Relaxed structures: PtCo3

Biaxial strain was applied to PtCo3 in the (110) plane. Positive strain is tensile. The atoms and the rest of the lattice relaxed, so that the only stress is the imposed one.

PtCo3 (Pm-3m), spin-polarized, relaxed in LDA (GPAW):
{"group": "Pm-3m", "cell": {"a": 3.569}, "sites": [["Co", "3c", 0, 0.5, 0.5], ["Pt", "1a", 0, 0, 0]]}

PtCo3 (Pm-3m), -0.8% biaxial strain in the (110) plane, spin-polarized, relaxed in PBEsol (VASP) (doubtful):
{"group": "Cmmm", "cell": {"a": 5.057, "b": 5.126, "c": 3.576}, "sites": [["Co", "2b", 0, 0.5, 0], ["Co", "4f", 0.25, 0.25, 0.5], ["Pt", "2a", 0, 0, 0]]}

PtCo3 (Pm-3m), -1.6% biaxial strain in the (110) plane, spin-polarized, relaxed in PBEsol (VASP) (doubtful):
{"group": "Cmmm", "cell": {"a": 5.016, "b": 5.157, "c": 3.547}, "sites": [["Co", "2b", 0, 0.5, 0], ["Co", "4f", 0.25, 0.25, 0.5], ["Pt", "2a", 0, 0, 0]]}

PtCo3 (Pm-3m), -2.4% biaxial strain in the (110) plane, spin-polarized, relaxed in PBEsol (VASP) (doubtful):
{"group": "Cmmm", "cell": {"a": 4.976, "b": 5.19, "c": 3.518}, "sites": [["Co", "2b", 0, 0.5, 0], ["Co", "4f", 0.25, 0.25, 0.5], ["Pt", "2a", 0, 0, 0]]}

PtCo3 (Pm-3m), -2.4% biaxial strain in the (110) plane, spin-polarized, relaxed in LDA (GPAW):
{"group": "Cmmm", "cell": {"a": 4.926, "b": 5.137, "c": 3.484}, "sites": [["Co", "2b", 0, 0.5, 0], ["Co", "4f", 0.25, 0.25, 0.5], ["Pt", "2a", 0, 0, 0]]}

PtCo3 (Pm-3m), -2.4% biaxial strain in the (110) plane, other dimensions held, spin-polarized, relaxed in PBEsol (VASP):
{"group": "Cmmm", "cell": {"a": 4.976, "b": 5.098, "c": 3.518}, "sites": [["Co", "2b", 0, 0.5, 0], ["Co", "4f", 0.25, 0.25, 0.5], ["Pt", "2a", 0, 0, 0]]}
